Relaxed structures: IrNiGeSi

Biaxial strain was applied to IrNiGeSi in the (001) plane. Positive strain is tensile. Indices refer to the conventional cell of the ordered crystal (Pm). The atoms and the rest of the lattice relaxed, so that the only stress is the imposed one.

IrNiGeSi (Pm), relaxed in PBEsol (GPAW):
{"group": "Pm", "cell": {"a": 5.387, "b": 3.423, "c": 5.938, "beta": 90.06}, "sites": [["Ge", "1a", 0.6869, 0, 0.9055], ["Ge", "1b", 0.3178, 0.5, 0.0678], ["Ir", "1a", 0.0026, 0, 0.2027], ["Ir", "1a", 0.5064, 0, 0.321], ["Ni", "1b", 0.4909, 0.5, 0.6884], ["Ni", "1b", 0.9992, 0.5, 0.795], ["Si", "1a", 0.1799, 0, 0.587], ["Si", "1b", 0.8162, 0.5, 0.4326]]}

IrNiGeSi (Pm), -0.75% biaxial strain in the (001) plane, relaxed in PBEsol (GPAW):
{"group": "Pm", "cell": {"a": 5.346, "b": 3.398, "c": 5.987, "beta": 90.14}, "sites": [["Ge", "1a", 0.6871, 0, 0.9071], ["Ge", "1b", 0.318, 0.5, 0.0663], ["Ir", "1a", 0.0027, 0, 0.203], ["Ir", "1a", 0.5061, 0, 0.3212], ["Ni", "1b", 0.4909, 0.5, 0.6893], ["Ni", "1b", 0.999, 0.5, 0.7935], ["Si", "1a", 0.1798, 0, 0.5856], ["Si", "1b", 0.8164, 0.5, 0.4339]]}

IrNiGeSi (Pm), -1.5% biaxial strain in the (001) plane, relaxed in PBEsol (GPAW):
{"group": "Pm", "cell": {"a": 5.305, "b": 3.373, "c": 6.037, "beta": 90.23}, "sites": [["Ge", "1a", 0.6875, 0, 0.9087], ["Ge", "1b", 0.318, 0.5, 0.0646], ["Ir", "1a", 0.0026, 0, 0.2035], ["Ir", "1a", 0.5058, 0, 0.3213], ["Ni", "1b", 0.491, 0.5, 0.6902], ["Ni", "1b", 0.9988, 0.5, 0.7919], ["Si", "1a", 0.1799, 0, 0.5844], ["Si", "1b", 0.8164, 0.5, 0.4354]]}

IrNiGeSi (Pm), -2.25% biaxial strain in the (001) plane, relaxed in PBEsol (GPAW):
{"group": "Pm", "cell": {"a": 5.265, "b": 3.347, "c": 6.089, "beta": 90.31}, "sites": [["Ge", "1a", 0.6882, 0, 0.91], ["Ge", "1b", 0.3178, 0.5, 0.0629], ["Ir", "1a", 0.0024, 0, 0.2042], ["Ir", "1a", 0.5053, 0, 0.3213], ["Ni", "1b", 0.4911, 0.5, 0.6911], ["Ni", "1b", 0.9986, 0.5, 0.7903], ["Si", "1a", 0.1801, 0, 0.5833], ["Si", "1b", 0.8165, 0.5, 0.4369]]}

IrNiGeSi (Pm), -2.25% biaxial strain in the (001) plane, other dimensions held, relaxed in PBEsol (GPAW):
{"group": "Pm", "cell": {"a": 5.265, "b": 3.347, "c": 5.937, "beta": 90.06}, "sites": [["Ge", "1a", 0.6856, 0, 0.906], ["Ge", "1b", 0.3206, 0.5, 0.064], ["Ir", "1a", 0.004, 0, 0.2008], ["Ir", "1a", 0.5073, 0, 0.3223], ["Ni", "1b", 0.4887, 0.5, 0.6883], ["Ni", "1b", 0.9971, 0.5, 0.7955], ["Si", "1a", 0.1778, 0, 0.5866], ["Si", "1b", 0.819, 0.5, 0.4364]]}
